Relaxed structures: Ga3Al3P4As2

In Ga3Al3P4As2, one As atom in 4 (site 2 of 2) was replaced by Ge or Sb. All runs used one cell of 24 atoms, in which the atoms and the lattice relaxed.

Ge substituting for As (site 2 of 2) in Ga3Al3P4As2 (Pmm2), 1 in 4, relaxed in PBE (VASP):
24
Lattice="3.921 3.9228 0 3.921 -3.9228 0 3.921 0 -17.0296" pbc="T T T"
P 7.842 -1.961 -15.676
P 7.842 1.961 -15.676
Al 5.881 -1.966 -14.315
Al 5.881 1.966 -14.315
As 5.881 0 -12.852
As 9.802 0 -12.832
Ga 3.931 0 -11.361
Ga 7.831 0 -11.361
P 7.842 -1.961 -9.976
P 7.842 1.961 -9.976
Al 5.881 -1.961 -8.606
Al 5.881 1.961 -8.606
Ge 5.881 0 -7.072
As 1.96 0 -7.046
Ga 3.964 0 -5.512
Ga 7.799 0 -5.512
P 3.921 -1.961 -4.127
P 3.921 1.961 -4.127
Al 5.881 -1.958 -2.761
Al 5.881 1.958 -2.761
P 1.96 0 -1.405
P 5.881 0 -1.396
Ga 3.919 0 -0.026
Ga 7.844 0 -0.026

Sb substituting for As (site 2 of 2) in Ga3Al3P4As2 (Pmm2), 1 in 4, relaxed in PBE (VASP):
24
Lattice="3.9771 3.978 0 3.9771 -3.978 0 3.9771 0 -16.8562" pbc="T T T"
P 7.954 -1.989 -15.516
P 7.954 1.989 -15.516
Al 5.966 -2.003 -14.175
Al 5.966 2.003 -14.175
As 5.966 0 -12.749
As 9.943 0 -12.701
Ga 4.005 0 -11.262
Ga 7.926 0 -11.262
P 7.954 -1.989 -9.896
P 7.954 1.989 -9.896
Al 5.966 -2.084 -8.552
Al 5.966 2.084 -8.552
As 1.989 0 -6.977
Sb 5.966 0 -6.992
Ga 3.905 0 -5.419
Ga 8.026 0 -5.419
P 3.977 -1.989 -4.058
P 3.977 1.989 -4.058
Al 5.966 -1.968 -2.719
Al 5.966 1.968 -2.719
P 1.989 0 -1.399
P 5.966 0 -1.362
Ga 0.011 0 -0.023
Ga 3.966 0 -0.023
